Ba3SrFe2O6 (C2)

This crystal was modelled from Ba2CuO3 (Immm) by replacing 25% of the Ba by Sr in an ordered pattern, then replacing Cu by Fe.

Structure relaxed by r2SCAN in the program VASP. Also run on that structure: the hybrid HSE06 (VASP). Relaxed separately: PBEsol (VASP).

Computing times, on virtual CPUs of a shared Intel Xeon server
Method | k-points | One run
r2SCAN (VASP) | 6×6×6 | 12 min on 16 CPUs
PBEsol (VASP) | 6×6×6 | 3.4 min on 12 CPUs
HSE06 (VASP) | 4×4×4 | 62 min on 16 CPUs
One run is the wall time to compute the 12-atom cell from scratch, at fixed geometry with those k-points, plus any analysis of its bands, orbitals and charges, which differs between methods.

The density of states is a broadened average over interpolated bands, and can be 20% or more from the value at the Fermi level itself. Bulk Ba3SrFe2O6 was computed with parallel spins. At its relaxed geometry under PBEsol, one antiparallel start ends about 220 meV per magnetic atom higher, and no other order was tried. That test may not hold for r2SCAN, which finds much larger moments.

Monoclinic, C2 (No. 5), with a = 5.539 Å, b = 12.963 Å, c = 5.535 Å, β = 92.4°
O 4c (0.261, 0.4973, 0.254), 2b (0, 0.6541, 1/2), 2a (0, 0.1422, 0), 2a (0, 0.8532, 0), 2b (0, 0.3519, 1/2)
Fe 2a (0, 0.9980, 0), 2b (0, 0.5013, 1/2)
Sr 2b (0, 0.8594, 1/2)
Ba 2a (0, 0.3545, 0), 2a (0, 0.6445, 0), 2b (0, 0.1462, 1/2)

Property | r2SCAN | HSE06 | PBEsol
Band gap (eV) | 0.05 | 1.15 | 0.00
Formation energy (eV/atom) | −2.411 | n/a | −2.230
Spin moment per atom (μB) | 0.50 | 0.50 | 0.47
Volume per atom (Å³) | 16.54 | n/a | 16.00
Density of states within 0.4 eV of E_F (states/eV per atom) | n/a | n/a | 0.42

The r2SCAN gap is so narrow that the bands may be crossed or inverted. PBEsol+DMFT in the program w2dynamics has no result, as its Monte Carlo chains stayed in different states.

At 0 K, the machine-learned potential MACE-MPA-0 finds a vibration that is very soft or unstable.